Relaxed structures: AgHSe

Biaxial strain was applied to AgHSe in the (100) plane. Positive strain is tensile. Indices refer to the conventional cell of the ordered crystal (Aem2). The atoms and the rest of the lattice relaxed, so that the only stress is the imposed one.

AgHSe (Aem2), relaxed in optB88-vdW (VASP):
{"group": "Aem2", "cell": {"a": 6.769, "b": 6.045, "c": 6.078}, "sites": [["Ag", "4a", 0, 0, 0.4819], ["H", "4c", 0.343, 0.25, 0.207], ["Se", "4c", 0.3009, 0.25, 0.9662]]}

AgHSe (Aem2), relaxed in r2SCAN+rVV10 (our DFT code):
{"group": "Aem2", "cell": {"a": 6.827, "b": 5.921, "c": 5.936}, "sites": [["Ag", "4a", 0, 0, 0.4785], ["H", "4c", 0.3373, 0.25, 0.2103], ["Se", "4c", 0.2977, 0.25, 0.9663]]}

AgHSe (Aem2), relaxed in SCAN+rVV10 (VASP):
{"group": "Aem2", "cell": {"a": 6.77, "b": 5.928, "c": 5.945}, "sites": [["Ag", "4a", 0, 0, 0.4744], ["H", "4c", 0.3338, 0.25, 0.2126], ["Se", "4c", 0.2976, 0.25, 0.9681]]}

AgHSe (Aem2), relaxed in LDA (SIESTA):
{"group": "Aem2", "cell": {"a": 6.558, "b": 5.774, "c": 5.707}, "sites": [["Ag", "4a", 0, 0, 0.4849], ["H", "4c", 0.3735, 0.25, 0.2134], ["Se", "4c", 0.3118, 0.25, 0.9568]]}

AgHSe (Aem2), +1% biaxial strain in the (100) plane, relaxed in r2SCAN+D3(BJ) (our DFT code):
{"group": "Aem2", "cell": {"a": 6.707, "b": 6.01, "c": 6.018}, "sites": [["Ag", "4a", 0, 0, 0.4801], ["H", "4c", 0.3408, 0.25, 0.2075], ["Se", "4c", 0.2995, 0.25, 0.9675]]}

AgHSe (Aem2), +1% biaxial strain in the (100) plane, relaxed in rVV10 (our DFT code):
{"group": "Aem2", "cell": {"a": 6.623, "b": 6.129, "c": 6.177}, "sites": [["Ag", "4a", 0, 0, 0.4838], ["H", "4c", 0.3539, 0.25, 0.2041], ["Se", "4c", 0.3076, 0.25, 0.9672]]}

AgHSe (Aem2), +1% biaxial strain in the (100) plane, relaxed in r2SCAN+rVV10 (our DFT code):
{"group": "Aem2", "cell": {"a": 6.762, "b": 5.98, "c": 5.995}, "sites": [["Ag", "4a", 0, 0, 0.4793], ["H", "4c", 0.3386, 0.25, 0.2087], ["Se", "4c", 0.2983, 0.25, 0.9672]]}

AgHSe (Aem2), +1% biaxial strain in the (100) plane, relaxed in SCAN+rVV10 (VASP):
{"group": "Aem2", "cell": {"a": 6.73, "b": 5.966, "c": 6.005}, "sites": [["Ag", "4a", 0, 0, 0.4788], ["H", "4c", 0.3376, 0.25, 0.2088], ["Se", "4c", 0.2976, 0.25, 0.9675]]}

AgHSe (Aem2), +1% biaxial strain in the (100) plane, relaxed in HSE06+D3(BJ) (our DFT code) (doubtful: it relaxed to a cell whose proportions differ from the given one's by over 8%):
{"group": "Aem2", "cell": {"a": 6.282, "b": 6.172, "c": 6.123}, "sites": [["Ag", "4a", 0, 0, 0.4856], ["H", "4c", 0.3636, 0.25, 0.2017], ["Se", "4c", 0.3101, 0.25, 0.9678]]}

AgHSe (Aem2), +2% biaxial strain in the (100) plane, relaxed in r2SCAN+D3(BJ) (our DFT code):
{"group": "Aem2", "cell": {"a": 6.64, "b": 6.069, "c": 6.078}, "sites": [["Ag", "4a", 0, 0, 0.4811], ["H", "4c", 0.3426, 0.25, 0.2058], ["Se", "4c", 0.3002, 0.25, 0.9682]]}

AgHSe (Aem2), +2% biaxial strain in the (100) plane, relaxed in rVV10 (our DFT code):
{"group": "Aem2", "cell": {"a": 6.549, "b": 6.19, "c": 6.239}, "sites": [["Ag", "4a", 0, 0, 0.485], ["H", "4c", 0.3565, 0.25, 0.2022], ["Se", "4c", 0.3086, 0.25, 0.9679]]}

AgHSe (Aem2), +2% biaxial strain in the (100) plane, relaxed in r2SCAN+rVV10 (our DFT code):
{"group": "Aem2", "cell": {"a": 6.695, "b": 6.039, "c": 6.055}, "sites": [["Ag", "4a", 0, 0, 0.4802], ["H", "4c", 0.3402, 0.25, 0.207], ["Se", "4c", 0.2991, 0.25, 0.9679]]}

AgHSe (Aem2), +2% biaxial strain in the (100) plane, relaxed in SCAN+rVV10 (VASP):
{"group": "Aem2", "cell": {"a": 6.678, "b": 6.025, "c": 6.064}, "sites": [["Ag", "4a", 0, 0, 0.4805], ["H", "4c", 0.3391, 0.25, 0.2067], ["Se", "4c", 0.2978, 0.25, 0.9679]]}

AgHSe (Aem2), +2% biaxial strain in the (100) plane, relaxed in HSE06+D3(BJ) (our DFT code) (doubtful: it relaxed to a cell whose proportions differ from the given one's by over 8%):
{"group": "Aem2", "cell": {"a": 6.205, "b": 6.233, "c": 6.184}, "sites": [["Ag", "4a", 0, 0, 0.0131], ["H", "4c", 0.367, 0.25, 0.3003], ["Se", "4c", 0.3114, 0.25, 0.5316]]}

AgHSe (Aem2), +3% biaxial strain in the (100) plane, relaxed in r2SCAN+D3(BJ) (our DFT code):
{"group": "Aem2", "cell": {"a": 6.571, "b": 6.129, "c": 6.138}, "sites": [["Ag", "4a", 0, 0, 0.4821], ["H", "4c", 0.3445, 0.25, 0.2041], ["Se", "4c", 0.3011, 0.25, 0.9689]]}

AgHSe (Aem2), +3% biaxial strain in the (100) plane, relaxed in rVV10 (our DFT code):
{"group": "Aem2", "cell": {"a": 6.473, "b": 6.25, "c": 6.3}, "sites": [["Ag", "4a", 0, 0, 0.4858], ["H", "4c", 0.3588, 0.25, 0.2006], ["Se", "4c", 0.3097, 0.25, 0.9687]]}

AgHSe (Aem2), +3% biaxial strain in the (100) plane, relaxed in optB88-vdW (VASP):
{"group": "Aem2", "cell": {"a": 6.558, "b": 6.226, "c": 6.259}, "sites": [["Ag", "4a", 0, 0, 0.4845], ["H", "4c", 0.3486, 0.25, 0.2022], ["Se", "4c", 0.3035, 0.25, 0.9685]]}

AgHSe (Aem2), +3% biaxial strain in the (100) plane, relaxed in r2SCAN+rVV10 (our DFT code):
{"group": "Aem2", "cell": {"a": 6.626, "b": 6.099, "c": 6.114}, "sites": [["Ag", "4a", 0, 0, 0.4811], ["H", "4c", 0.342, 0.25, 0.2053], ["Se", "4c", 0.2999, 0.25, 0.9686]]}

AgHSe (Aem2), +3% biaxial strain in the (100) plane, relaxed in SCAN+rVV10 (VASP):
{"group": "Aem2", "cell": {"a": 6.63, "b": 6.084, "c": 6.124}, "sites": [["Ag", "4a", 0, 0, 0.4797], ["H", "4c", 0.3381, 0.25, 0.2061], ["Se", "4c", 0.2979, 0.25, 0.9693]]}

AgHSe (Aem2), +3% biaxial strain in the (100) plane, relaxed in HSE06+D3(BJ) (our DFT code) (doubtful: it relaxed to a cell whose proportions differ from the given one's by over 8%):
{"group": "Aem2", "cell": {"a": 6.127, "b": 6.295, "c": 6.244}, "sites": [["Ag", "4a", 0, 0, 0.4879], ["H", "4c", 0.3702, 0.25, 0.198], ["Se", "4c", 0.3128, 0.25, 0.9691]]}

AgHSe (Aem2), +3% biaxial strain in the (100) plane, relaxed in LDA (SIESTA):
{"group": "Aem2", "cell": {"a": 6.281, "b": 5.948, "c": 5.881}, "sites": [["Ag", "4a", 0, 0, 0.4983], ["H", "4c", 0.4015, 0.25, 0.2002], ["Se", "4c", 0.3166, 0.25, 0.9566]]}

AgHSe (Aem2), +3% biaxial strain in the (100) plane, other dimensions held, relaxed in r2SCAN+D3(BJ) (our DFT code):
{"group": "Aem2", "cell": {"a": 6.772, "b": 6.129, "c": 6.138}, "sites": [["Ag", "4a", 0, 0, 0.482], ["H", "4c", 0.3346, 0.25, 0.2042], ["Se", "4c", 0.2934, 0.25, 0.9689]]}

AgHSe (Aem2), +3% biaxial strain in the (100) plane, other dimensions held, relaxed in rVV10 (our DFT code):
{"group": "Aem2", "cell": {"a": 6.697, "b": 6.25, "c": 6.3}, "sites": [["Ag", "4a", 0, 0, 0.4853], ["H", "4c", 0.3471, 0.25, 0.201], ["Se", "4c", 0.3012, 0.25, 0.9688]]}

AgHSe (Aem2), +3% biaxial strain in the (100) plane, other dimensions held, relaxed in r2SCAN+rVV10 (our DFT code):
{"group": "Aem2", "cell": {"a": 6.826, "b": 6.099, "c": 6.114}, "sites": [["Ag", "4a", 0, 0, 0.4812], ["H", "4c", 0.3325, 0.25, 0.2054], ["Se", "4c", 0.2923, 0.25, 0.9686]]}

AgHSe (Aem2), +3% biaxial strain in the (100) plane, other dimensions held, relaxed in SCAN+rVV10 (VASP):
{"group": "Aem2", "cell": {"a": 6.796, "b": 6.084, "c": 6.124}, "sites": [["Ag", "4a", 0, 0, 0.4817], ["H", "4c", 0.3324, 0.25, 0.2049], ["Se", "4c", 0.2917, 0.25, 0.9684]]}

AgHSe (Aem2), +3% biaxial strain in the (100) plane, other dimensions held, relaxed in HSE06+D3(BJ) (our DFT code) (doubtful: it relaxed to a cell whose proportions differ from the given one's by over 8%):
{"group": "Aem2", "cell": {"a": 6.357, "b": 6.295, "c": 6.244}, "sites": [["Ag", "4a", 0, 0, 0.4873], ["H", "4c", 0.357, 0.25, 0.1985], ["Se", "4c", 0.3038, 0.25, 0.9693]]}
